Relaxed structures: ScHf5N6

One point defect at a time was put into ScHf5N6: N vacancy (site 2 of 2); Hf vacancy (site 1 of 3); Sc-on-Hf antisite (site 1 of 3). The perfect cell has 36 atoms. Its lattice was held, and the atoms relaxed.

ScHf5N6 (C2/m), relaxed in r2SCAN:
{"group": "C2/m", "cell": {"a": 5.534, "b": 9.58, "c": 5.533, "beta": 109.44}, "sites": [["Hf", "2d", 0, 0.5, 0.5], ["Hf", "4g", 0, 0.3336, 0], ["Hf", "4h", 0, 0.1641, 0.5], ["N", "4i", 0.25, 0.5, 0.2477], ["N", "8j", 0.2497, 0.3333, 0.7487], ["Sc", "2a", 0, 0, 0]]}

ScHf5N6 (C2/m), relaxed in PBEsol:
{"group": "C2/m", "cell": {"a": 5.504, "b": 9.527, "c": 5.502, "beta": 109.44}, "sites": [["Hf", "2d", 0, 0.5, 0.5], ["Hf", "4g", 0, 0.3335, 0], ["Hf", "4h", 0, 0.1645, 0.5], ["N", "4i", 0.2497, 0, 0.7523], ["N", "8j", 0.25, 0.1665, 0.251], ["Sc", "2a", 0, 0, 0]]}

ScHf5N6 (C2/m), relaxed in r2SCAN+rVV10:
{"group": "C2/m", "cell": {"a": 5.522, "b": 9.558, "c": 5.52, "beta": 109.45}, "sites": [["Hf", "2d", 0, 0.5, 0.5], ["Hf", "4g", 0, 0.3336, 0], ["Hf", "4h", 0, 0.1642, 0.5], ["N", "4i", 0.2499, 0, 0.7524], ["N", "8j", 0.2498, 0.3334, 0.7489], ["Sc", "2a", 0, 0, 0]]}

A neutral N vacancy (site 2 of 2) in ScHf5N6 (C2/m), 36-atom cell, relaxed in r2SCAN:
35
Lattice="-0.931 -4.7901 -5.217 -0.931 4.7901 -5.217 7.3707 0 -5.2254" pbc="T T T"
Hf 4.635 -1.573 -13.051
Hf 4.594 1.564 -13.049
N 5.496 0.015 -11.728
N 2.772 1.591 -11.746
Hf 0.894 -1.59 -10.392
Hf 6.413 -1.601 -10.444
Sc 3.668 0.004 -10.446
Hf 0.923 1.562 -10.417
N 1.843 0.009 -9.155
N 4.599 -1.602 -9.128
N -0.942 1.597 -9.111
N 4.597 1.611 -9.127
N 1.849 3.193 -9.105
N 4.591 4.779 -9.142
Hf -0.034 0.017 -7.857
Hf 2.736 -4.767 -7.815
Hf 2.766 -1.586 -7.848
Hf 5.527 0.015 -7.833
Hf 2.726 1.551 -7.82
N 6.44 -1.601 -6.538
N 3.695 0.002 -6.52
N 0.908 1.629 -6.529
N 6.42 1.58 -6.531
N 3.678 3.185 -6.546
N 0.911 4.75 -6.518
Sc -0.912 -4.773 -5.228
Hf 4.572 -1.597 -5.218
Sc 1.855 0.038 -5.188
Hf -0.906 1.574 -5.225
Hf 4.599 1.59 -5.226
N -0.008 0.008 -3.903
N 2.775 1.579 -3.932
N -0.043 3.193 -3.948
Hf 0.931 -1.572 -2.64
Hf 0.921 1.591 -2.609

A neutral N vacancy (site 2 of 2) in ScHf5N6 (C2/m), 36-atom cell, relaxed in PBEsol:
35
Lattice="-0.926 -4.7636 -5.1877 -0.926 4.7636 -5.1877 7.33 0 -5.1959" pbc="T T T"
Hf 4.592 -1.567 -12.981
Hf 4.568 1.556 -12.97
N 5.477 0.001 -11.662
Hf 0.887 -1.585 -10.354
Hf 6.357 -1.59 -10.351
Sc 3.648 0.01 -10.392
Hf 0.93 1.544 -10.347
N 4.571 -1.589 -9.081
N 1.828 -0.001 -9.096
N -0.936 1.586 -9.073
N 4.571 1.594 -9.079
N 1.826 3.177 -9.072
Hf 2.725 -4.756 -7.779
Hf 2.78 -1.575 -7.826
Hf -0.042 0.038 -7.817
Hf 5.497 0.018 -7.781
Hf 2.72 1.556 -7.781
N 3.665 -3.176 -6.495
N 6.408 -1.589 -6.499
N 3.659 -0.005 -6.485
N 0.905 1.596 -6.49
N 6.404 1.584 -6.49
N 3.661 3.172 -6.501
N 0.903 4.752 -6.479
Sc -0.913 -4.757 -5.194
Hf 4.556 -1.588 -5.186
Sc 1.854 0.046 -5.154
Hf -0.909 1.576 -5.191
Hf 4.572 1.575 -5.204
N -0.002 0.005 -3.892
N 5.497 -0.006 -3.905
N 2.75 1.578 -3.899
N -0.025 3.18 -3.902
Hf 0.926 -1.567 -2.616
Hf 0.9 1.556 -2.611

A neutral Hf vacancy (site 1 of 3) in ScHf5N6 (C2/m), 36-atom cell, relaxed in r2SCAN:
{"group": "C2/m", "cell": {"a": 10.599, "b": 9.58, "c": 9.035, "beta": 115.22}, "sites": [["Hf", "4g", 0, 0.1689, 0], ["Hf", "4h", 0, 0.172, 0.5], ["Hf", "4i", 0.1693, 0, 0.8326], ["Hf", "8j", 0.1588, 0.3389, 0.3366], ["Hf", "8j", 0.1642, 0.3389, 0.825], ["N", "4i", 0.0029, 0.5, 0.7574], ["N", "4i", 0.1642, 0, 0.0829], ["N", "4i", 0.1666, 0, 0.5825], ["N", "8j", 0.0019, 0.1659, 0.7497], ["N", "8j", 0.1673, 0.3331, 0.0836], ["N", "8j", 0.1738, 0.3232, 0.5874], ["Sc", "2b", 0, 0.5, 0], ["Sc", "4i", 0.1727, 0, 0.338]]}

A neutral Hf vacancy (site 1 of 3) in ScHf5N6 (C2/m), 36-atom cell, relaxed in PBEsol:
{"group": "C2/m", "cell": {"a": 10.539, "b": 9.527, "c": 8.985, "beta": 115.21}, "sites": [["Hf", "4g", 0, 0.1686, 0], ["Hf", "4h", 0, 0.1714, 0.5], ["Hf", "4i", 0.169, 0, 0.8327], ["Hf", "8j", 0.1594, 0.3385, 0.3365], ["Hf", "8j", 0.1646, 0.3382, 0.8257], ["N", "4i", 0.0029, 0.5, 0.7571], ["N", "4i", 0.1647, 0, 0.0835], ["N", "4i", 0.1669, 0, 0.5823], ["N", "8j", 0.0014, 0.166, 0.7496], ["N", "8j", 0.1672, 0.3332, 0.0836], ["N", "8j", 0.1732, 0.3243, 0.5871], ["Sc", "2b", 0, 0.5, 0], ["Sc", "4i", 0.1724, 0, 0.3376]]}

A neutral Sc-on-Hf antisite (site 1 of 3) in ScHf5N6 (C2/m), 36-atom cell, relaxed in r2SCAN:
{"group": "C2/m", "cell": {"a": 10.599, "b": 9.58, "c": 9.035, "beta": 115.22}, "sites": [["Hf", "4g", 0, 0.167, 0], ["Hf", "4h", 0, 0.1657, 0.5], ["Hf", "4i", 0.1673, 0, 0.8333], ["Hf", "8j", 0.1652, 0.3349, 0.3333], ["Hf", "8j", 0.166, 0.3362, 0.8322], ["N", "4i", 0.0002, 0.5, 0.7501], ["N", "4i", 0.1653, 0, 0.0834], ["N", "4i", 0.167, 0, 0.5828], ["N", "8j", 0.0007, 0.1662, 0.7499], ["N", "8j", 0.1666, 0.332, 0.5834], ["N", "8j", 0.1671, 0.3333, 0.0834], ["Sc", "2b", 0, 0.5, 0], ["Sc", "2d", 0, 0.5, 0.5], ["Sc", "4i", 0.1681, 0, 0.3344]]}

A neutral Sc-on-Hf antisite (site 1 of 3) in ScHf5N6 (C2/m), 36-atom cell, relaxed in PBEsol:
{"group": "C2/m", "cell": {"a": 10.539, "b": 9.527, "c": 8.985, "beta": 115.21}, "sites": [["Hf", "4g", 0, 0.1669, 0], ["Hf", "4h", 0, 0.1658, 0.5], ["Hf", "4i", 0.1672, 0, 0.8333], ["Hf", "8j", 0.1653, 0.3346, 0.3335], ["Hf", "8j", 0.1661, 0.3359, 0.8322], ["N", "4i", 0.0002, 0.5, 0.7501], ["N", "4i", 0.1656, 0, 0.0837], ["N", "4i", 0.1671, 0, 0.5827], ["N", "8j", 0.0004, 0.1661, 0.7498], ["N", "8j", 0.1666, 0.3326, 0.5834], ["N", "8j", 0.1669, 0.3336, 0.0833], ["Sc", "2b", 0, 0.5, 0], ["Sc", "2d", 0, 0.5, 0.5], ["Sc", "4i", 0.168, 0, 0.3343]]}

A neutral Sc-on-Hf antisite (site 1 of 3) in ScHf5N6 (C2/m), 36-atom cell, relaxed in r2SCAN+rVV10:
{"group": "C2/m", "cell": {"a": 10.573, "b": 9.558, "c": 9.015, "beta": 115.21}, "sites": [["Hf", "4g", 0, 0.167, 0], ["Hf", "4h", 0, 0.1658, 0.5], ["Hf", "4i", 0.1673, 0, 0.8334], ["Hf", "8j", 0.1652, 0.3349, 0.3333], ["Hf", "8j", 0.1659, 0.3362, 0.8322], ["N", "4i", 0.0002, 0.5, 0.7501], ["N", "4i", 0.1653, 0, 0.0834], ["N", "4i", 0.1669, 0, 0.5827], ["N", "8j", 0.0006, 0.1661, 0.7498], ["N", "8j", 0.1666, 0.3322, 0.5834], ["N", "8j", 0.1671, 0.3333, 0.0834], ["Sc", "2b", 0, 0.5, 0], ["Sc", "2d", 0, 0.5, 0.5], ["Sc", "4i", 0.1681, 0, 0.3344]]}
